Relaxed structures: Ga2Al5As2Sb5

In Ga2Al5As2Sb5, every Al atom was replaced by B or In. Each began in the structure of Ga2Al5As2Sb5, and the atoms and the lattice relaxed within its symmetry.

Ga2Al5As2Sb5 (R3m), relaxed in PBEsol (VASP):
{"group": "R3m", "cell": {"a": 4.255, "c": 73.014}, "sites": [["Al", "3a", 0, 0, 0.1455], ["Al", "3a", 0, 0, 0.2873], ["Al", "3a", 0, 0, 0.4293], ["Al", "3a", 0, 0, 0.7132], ["Al", "3a", 0, 0, 0.8558], ["As", "3a", 0, 0, 0.8219], ["As", "3a", 0, 0, 0.9636], ["Ga", "3a", 0, 0, 0.5715], ["Ga", "3a", 0, 0, 0.9974], ["Sb", "3a", 0, 0, 0.109], ["Sb", "3a", 0, 0, 0.2507], ["Sb", "3a", 0, 0, 0.3928], ["Sb", "3a", 0, 0, 0.5354], ["Sb", "3a", 0, 0, 0.6767]]}

Ga2B5As2Sb5 (R3m), relaxed in PBEsol (VASP):
{"group": "R3m", "cell": {"a": 3.736, "c": 66.813}, "sites": [["As", "3a", 0, 0, 0.8188], ["As", "3a", 0, 0, 0.9628], ["B", "3a", 0, 0, 0.143], ["B", "3a", 0, 0, 0.2872], ["B", "3a", 0, 0, 0.4311], ["B", "3a", 0, 0, 0.7193], ["B", "3a", 0, 0, 0.8498], ["Ga", "3a", 0, 0, 0.5668], ["Ga", "3a", 0, 0, 0.9992], ["Sb", "3a", 0, 0, 0.1089], ["Sb", "3a", 0, 0, 0.2532], ["Sb", "3a", 0, 0, 0.3971], ["Sb", "3a", 0, 0, 0.5275], ["Sb", "3a", 0, 0, 0.6853]]}

Ga2In5As2Sb5 (R3m), relaxed in PBEsol (VASP):
{"group": "R3m", "cell": {"a": 4.447, "c": 76.166}, "sites": [["As", "3a", 0, 0, 0.8231], ["As", "3a", 0, 0, 0.9645], ["Ga", "3a", 0, 0, 0.5727], ["Ga", "3a", 0, 0, 0.9968], ["In", "3a", 0, 0, 0.1459], ["In", "3a", 0, 0, 0.2873], ["In", "3a", 0, 0, 0.4284], ["In", "3a", 0, 0, 0.7111], ["In", "3a", 0, 0, 0.8576], ["Sb", "3a", 0, 0, 0.1088], ["Sb", "3a", 0, 0, 0.2501], ["Sb", "3a", 0, 0, 0.3916], ["Sb", "3a", 0, 0, 0.538], ["Sb", "3a", 0, 0, 0.6742]]}
